Relaxed structures: Ni3Al8

In Ni3Al8, one Ni atom in 9 (next to 12 Al) was replaced by Cu or Au. All runs used one cell of 33 atoms, in which the atoms and the lattice relaxed.

Ni3Al8 (C2/m), relaxed in r2SCAN:
{"group": "C2/m", "cell": {"a": 8.442, "b": 3.714, "c": 9.841, "beta": 103.77}, "sites": [["Al", "4i", 0.0486, 0.5, 0.8171], ["Al", "4i", 0.1303, 0.5, 0.4558], ["Al", "4i", 0.1794, 0, 0.2743], ["Al", "4i", 0.222, 0.5, 0.0887], ["Ni", "2a", 0, 0, 0], ["Ni", "4i", 0.099, 0, 0.6402]]}

Ni3Al8 (C2/m), relaxed in r2SCAN+rVV10:
{"group": "C2/m", "cell": {"a": 8.439, "b": 3.708, "c": 9.816, "beta": 103.96}, "sites": [["Al", "4i", 0.0487, 0.5, 0.817], ["Al", "4i", 0.1302, 0.5, 0.4559], ["Al", "4i", 0.1792, 0, 0.2742], ["Al", "4i", 0.2219, 0.5, 0.0887], ["Ni", "2a", 0, 0, 0], ["Ni", "4i", 0.0991, 0, 0.64]]}

Ni3Al8 (C2/m), relaxed in HSE06 (doubtful: it relaxed to a cell whose proportions differ from the given one's by over 8%):
{"group": "C2/m", "cell": {"a": 8.286, "b": 3.571, "c": 10.5, "beta": 98.73}, "sites": [["Al", "4i", 0.0425, 0.5, 0.8141], ["Al", "4i", 0.133, 0.5, 0.4567], ["Al", "4i", 0.1939, 0, 0.2846], ["Al", "4i", 0.221, 0.5, 0.0858], ["Ni", "2a", 0, 0, 0], ["Ni", "4i", 0.0851, 0, 0.6298]]}

Cu substituting for Ni (next to 12 Al) in Ni3Al8 (C2/m), 1 in 9, relaxed in r2SCAN:
{"group": "C2/m", "cell": {"a": 8.488, "b": 11.205, "c": 9.818, "beta": 103.97}, "sites": [["Al", "4i", 0.051, 0.5, 0.8163], ["Al", "4i", 0.13, 0.5, 0.4563], ["Al", "4i", 0.1786, 0, 0.2754], ["Al", "4i", 0.2177, 0.5, 0.0887], ["Al", "8j", 0.0504, 0.1665, 0.8152], ["Al", "8j", 0.1305, 0.1665, 0.4568], ["Al", "8j", 0.1764, 0.3332, 0.2743], ["Al", "8j", 0.223, 0.1676, 0.09], ["Cu", "2a", 0, 0, 0], ["Ni", "4g", 0, 0.3318, 0], ["Ni", "4i", 0.1022, 0, 0.6404], ["Ni", "8j", 0.0988, 0.3328, 0.6398]]}

Cu substituting for Ni (next to 12 Al) in Ni3Al8 (C2/m), 1 in 9, relaxed in PBEsol:
{"group": "C2/m", "cell": {"a": 8.484, "b": 11.206, "c": 9.841, "beta": 103.83}, "sites": [["Al", "4i", 0.0509, 0.5, 0.8164], ["Al", "4i", 0.1299, 0.5, 0.4563], ["Al", "4i", 0.179, 0, 0.2757], ["Al", "4i", 0.2176, 0.5, 0.0884], ["Al", "8j", 0.0502, 0.1666, 0.8151], ["Al", "8j", 0.1304, 0.1666, 0.4568], ["Al", "8j", 0.1768, 0.3333, 0.2746], ["Al", "8j", 0.2229, 0.1676, 0.0898], ["Cu", "2a", 0, 0, 0], ["Ni", "4g", 0, 0.3316, 0], ["Ni", "4i", 0.1016, 0, 0.6395], ["Ni", "8j", 0.0983, 0.3329, 0.6388]]}

Cu substituting for Ni (next to 12 Al) in Ni3Al8 (C2/m), 1 in 9, relaxed in r2SCAN+rVV10:
{"group": "C2/m", "cell": {"a": 8.479, "b": 11.184, "c": 9.8, "beta": 104.07}, "sites": [["Al", "4i", 0.051, 0.5, 0.8163], ["Al", "4i", 0.1299, 0.5, 0.4563], ["Al", "4i", 0.1786, 0, 0.2754], ["Al", "4i", 0.2177, 0.5, 0.0887], ["Al", "8j", 0.0504, 0.1665, 0.8152], ["Al", "8j", 0.1304, 0.1665, 0.4569], ["Al", "8j", 0.1765, 0.3332, 0.2743], ["Al", "8j", 0.2229, 0.1676, 0.0901], ["Cu", "2a", 0, 0, 0], ["Ni", "4g", 0, 0.3319, 0], ["Ni", "4i", 0.1021, 0, 0.6402], ["Ni", "8j", 0.0988, 0.3328, 0.6395]]}

Au substituting for Ni (next to 12 Al) in Ni3Al8 (C2/m), 1 in 9, relaxed in r2SCAN:
{"group": "C2/m", "cell": {"a": 8.482, "b": 11.268, "c": 9.887, "beta": 103.48}, "sites": [["Al", "4i", 0.0518, 0.5, 0.8153], ["Al", "4i", 0.1291, 0.5, 0.4538], ["Al", "4i", 0.1835, 0, 0.2829], ["Al", "4i", 0.2127, 0.5, 0.0888], ["Al", "8j", 0.0485, 0.1679, 0.8092], ["Al", "8j", 0.1321, 0.1671, 0.4589], ["Al", "8j", 0.1763, 0.3339, 0.2745], ["Al", "8j", 0.2285, 0.1705, 0.0926], ["Au", "2a", 0, 0, 0], ["Ni", "4g", 0, 0.3303, 0], ["Ni", "4i", 0.0995, 0, 0.6414], ["Ni", "8j", 0.0997, 0.3339, 0.639]]}

Au substituting for Ni (next to 12 Al) in Ni3Al8 (C2/m), 1 in 9, relaxed in PBEsol:
{"group": "C2/m", "cell": {"a": 8.481, "b": 11.267, "c": 9.909, "beta": 103.42}, "sites": [["Al", "4i", 0.052, 0.5, 0.8151], ["Al", "4i", 0.1289, 0.5, 0.4538], ["Al", "4i", 0.1837, 0, 0.2831], ["Al", "4i", 0.212, 0.5, 0.0883], ["Al", "8j", 0.0484, 0.1678, 0.8092], ["Al", "8j", 0.1319, 0.1671, 0.459], ["Al", "8j", 0.1765, 0.3339, 0.2747], ["Al", "8j", 0.2283, 0.1706, 0.0925], ["Au", "2a", 0, 0, 0], ["Ni", "4g", 0, 0.3299, 0], ["Ni", "4i", 0.0991, 0, 0.6405], ["Ni", "8j", 0.0994, 0.334, 0.6382]]}

Au substituting for Ni (next to 12 Al) in Ni3Al8 (C2/m), 1 in 9, relaxed in r2SCAN+rVV10:
{"group": "C2/m", "cell": {"a": 8.479, "b": 11.245, "c": 9.865, "beta": 103.67}, "sites": [["Al", "4i", 0.052, 0.5, 0.8154], ["Al", "4i", 0.1288, 0.5, 0.4537], ["Al", "4i", 0.1834, 0, 0.2827], ["Al", "4i", 0.2127, 0.5, 0.089], ["Al", "8j", 0.0487, 0.1679, 0.8093], ["Al", "8j", 0.132, 0.167, 0.4589], ["Al", "8j", 0.1762, 0.3338, 0.2744], ["Al", "8j", 0.2282, 0.1705, 0.0925], ["Au", "2a", 0, 0, 0], ["Ni", "4g", 0, 0.3304, 0], ["Ni", "4i", 0.0996, 0, 0.6411], ["Ni", "8j", 0.0997, 0.3339, 0.6387]]}
